Cubic Nb8TaAl3Mo4 from first principles

This crystal was built from Nb2WMo (Fm-3m) by replacing W by Al, then replacing 25% of the Al by Ta in an ordered pattern.

The geometry is from r2SCAN (VASP, 450 eV cutoff) under symmetry constraints. Values from PBEsol (GPAW) and the machine-learned potential PET-OMat-S follow a separate relaxation.

Computing times, on virtual CPUs of a shared Intel Xeon server
Method | k-points | One run
r2SCAN (VASP) | 5×5×5 | not given
r2SCAN (GPAW) | 5×5×5 | 17 min on 8 CPUs
PBEsol (GPAW) | 5×5×5 | 3.2 min on 4 CPUs
MS1 (VASP) | 5×5×5 | not given
PET-OMat-S | n/a | under 1 s on 1 CPU
One run is the wall time to compute the 16-atom cell from scratch, at fixed geometry with those k-points, plus any analysis of its bands, orbitals and charges, which differs between methods.

The density of states is a broadened average over interpolated bands, and can be 20% or more from the value at the Fermi level itself.

Property | r2SCAN | PBEsol | PET-OMat-S
Formation energy (eV/atom) | −0.139 | −0.090 | −0.097
Volume per atom (Å³) | 17.01 | 16.62 | 17.22
Bulk modulus (GPa) | n/a | n/a | 173
Density of states within 0.4 eV of E_F (states/eV per atom) | 0.68 | 0.74 | n/a

It has no band gap in r2SCAN, and the states at the Fermi level are mainly Nb d.

At 0 K, PET-OMat-S finds no imaginary vibration at the zone centre. Its r2SCAN energy of mixing from Nb2AlMo and Nb2TaMo in the Fm-3m structure is −30 meV/atom.

The crystal is cubic, Pm-3m (No. 221), with a = 6.481 Å. Its sites are Nb 8g (0.246, 0.246, 0.246); Mo 1b (1/2, 1/2, 1/2), 3d (0, 0, 1/2); Ta 1a (0, 0, 0); Al 3c (0, 1/2, 1/2).